Crystal record: SrZn4S5 (C2/m)

This crystal was modelled from SrCa4S5 (C2/m) by replacing Ca by Zn.

The geometry is from r2SCAN (our DFT code, 500 eV cutoff) under symmetry constraints. Single-point runs followed with the hybrid HSE06 (VASP). Values from PBEsol (our DFT code) follow a separate relaxation.

Computing times, on virtual CPUs of a shared Intel Xeon server
Method | k-points | One run
r2SCAN (our DFT code) | 6×6×6 | 2.5 min on 2 CPUs
PBEsol (our DFT code) | 6×6×6 | 4.6 min on 1 CPU
GLLB-SC (GPAW) | 6×6×6 | not given
HSE06 (VASP) | 3×3×3 | not given
HSE12s (VASP) | 3×3×3 | not given
One run is the wall time to compute the 10-atom cell from scratch, at fixed geometry with those k-points, plus any analysis of its bands, orbitals and charges, which differs between methods.

A machine-learned potential finds that this structure, once disturbed, distorts and gains at least 139 meV per atom. The formation energy's elemental references include the S8 molecule.

The crystal is monoclinic (C2/m). Its primitive cell in JSON:
{"lattice_angstrom": [[0.0, -3.6869, 0.0], [-6.049, 1.8434, -0.0039], [-1.6568, 1.8434, -8.4525]], "species": ["S", "S", "S", "S", "S", "Zn", "Zn", "Zn", "Zn", "Sr"], "fractional": [[0.0, 0.5, 0.5], [0.7877, 0.8988, 0.6766], [0.2123, 0.1012, 0.3234], [0.601, 0.3472, 0.8547], [0.399, 0.6528, 0.1453], [0.8246, 0.4047, 0.2445], [0.1754, 0.5953, 0.7555], [0.6002, 0.7967, 0.4037], [0.3998, 0.2033, 0.5963], [0.0, 0.0, 0.0]]}

Property | Method and value
Band gap (eV) | r2SCAN gives 1.54, HSE06 gives 2.12, PBEsol gives 1.13
Formation energy (eV/atom) | r2SCAN gives −0.991, PBEsol gives −0.838
Volume per atom (Å³) | r2SCAN gives 18.85, PBEsol gives 18.10
Harmonic-mean electron mass (m_e) | r2SCAN gives 0.428

In r2SCAN the valence edge is mainly S p; the conduction edge is mainly Zn s and S p.

At 0 K, r2SCAN finds it unstable, with imaginary vibration at the zone centre (down to 115i cm⁻¹).